Relaxed structures: HfZr2TiO8

A uniaxial stress strained HfZr2TiO8 along [110]. Positive strain is tensile. Indices refer to the conventional cell of the ordered crystal (I-42m). The atoms and the rest of the lattice relaxed, so that the only stress is the imposed one.

HfZr2TiO8 (I-42m), +0.5% uniaxial strain along [110], relaxed in r2SCAN (VASP):
{"group": "Fmm2", "cell": {"a": 7.077, "b": 7.151, "c": 10.405}, "sites": [["Hf", "4a", 0, 0, 0.5005], ["O", "8c", 0, 0.2035, 0.6562], ["O", "8c", 0, 0.2267, 0.9086], ["O", "8d", 0.2094, 0, 0.3447], ["O", "8d", 0.2216, 0, 0.0913], ["Ti", "4a", 0, 0, 0.9968], ["Zr", "8b", 0.25, 0.25, 0.2505]]}

HfZr2TiO8 (I-42m), +0.5% uniaxial strain along [110], relaxed in PBEsol (VASP):
{"group": "Fmm2", "cell": {"a": 7.052, "b": 7.126, "c": 10.34}, "sites": [["Hf", "4a", 0, 0, 0.5004], ["O", "8c", 0, 0.2043, 0.6553], ["O", "8c", 0, 0.2264, 0.9074], ["O", "8d", 0.21, 0, 0.3456], ["O", "8d", 0.2215, 0, 0.0926], ["Ti", "4a", 0, 0, 0.9969], ["Zr", "8b", 0.25, 0.25, 0.2505]]}

HfZr2TiO8 (I-42m), +1% uniaxial strain along [110], relaxed in r2SCAN (VASP):
{"group": "Fmm2", "cell": {"a": 7.04, "b": 7.187, "c": 10.405}, "sites": [["Hf", "4a", 0, 0, 0.5009], ["O", "8c", 0, 0.2011, 0.6567], ["O", "8c", 0, 0.229, 0.9086], ["O", "8d", 0.2124, 0, 0.3451], ["O", "8d", 0.2193, 0, 0.0912], ["Ti", "4a", 0, 0, 0.9938], ["Zr", "8b", 0.25, 0.25, 0.251]]}

HfZr2TiO8 (I-42m), +1% uniaxial strain along [110], relaxed in PBEsol (VASP):
{"group": "Fmm2", "cell": {"a": 7.017, "b": 7.161, "c": 10.339}, "sites": [["Hf", "4a", 0, 0, 0.5008], ["O", "8c", 0, 0.202, 0.6557], ["O", "8c", 0, 0.2286, 0.9074], ["O", "8d", 0.2127, 0, 0.346], ["O", "8d", 0.2193, 0, 0.0925], ["Ti", "4a", 0, 0, 0.9941], ["Zr", "8b", 0.25, 0.25, 0.251]]}

HfZr2TiO8 (I-42m), +1.5% uniaxial strain along [110], relaxed in r2SCAN (VASP):
{"group": "Fmm2", "cell": {"a": 7.007, "b": 7.222, "c": 10.403}, "sites": [["Hf", "4a", 0, 0, 0.5013], ["O", "8c", 0, 0.1992, 0.657], ["O", "8c", 0, 0.231, 0.9086], ["O", "8d", 0.215, 0, 0.3454], ["O", "8d", 0.2174, 0, 0.0911], ["Ti", "4a", 0, 0, 0.9912], ["Zr", "8b", 0.25, 0.25, 0.2516]]}

HfZr2TiO8 (I-42m), +1.5% uniaxial strain along [110], relaxed in PBEsol (VASP):
{"group": "Fmm2", "cell": {"a": 6.985, "b": 7.197, "c": 10.34}, "sites": [["Hf", "4a", 0, 0, 0.5011], ["O", "8c", 0, 0.2001, 0.6561], ["O", "8c", 0, 0.2306, 0.9076], ["O", "8d", 0.2152, 0, 0.3462], ["O", "8d", 0.2175, 0, 0.0924], ["Ti", "4a", 0, 0, 0.9917], ["Zr", "8b", 0.25, 0.25, 0.2514]]}

HfZr2TiO8 (I-42m), +1.5% uniaxial strain along [110], other dimensions held, relaxed in r2SCAN (VASP):
{"group": "Fmm2", "cell": {"a": 7.115, "b": 7.222, "c": 10.404}, "sites": [["Hf", "4a", 0, 0, 0.5006], ["O", "8c", 0, 0.2012, 0.6573], ["O", "8c", 0, 0.2272, 0.9092], ["O", "8d", 0.209, 0, 0.344], ["O", "8d", 0.2203, 0, 0.0906], ["Ti", "4a", 0, 0, 0.9956], ["Zr", "8b", 0.25, 0.25, 0.2508]]}

HfZr2TiO8 (I-42m), +1.5% uniaxial strain along [110], other dimensions held, relaxed in PBEsol (VASP):
{"group": "Fmm2", "cell": {"a": 7.091, "b": 7.197, "c": 10.339}, "sites": [["Hf", "4a", 0, 0, 0.5006], ["O", "8c", 0, 0.2019, 0.6563], ["O", "8c", 0, 0.2269, 0.9081], ["O", "8d", 0.2095, 0, 0.3449], ["O", "8d", 0.2202, 0, 0.0918], ["Ti", "4a", 0, 0, 0.9958], ["Zr", "8b", 0.25, 0.25, 0.2508]]}
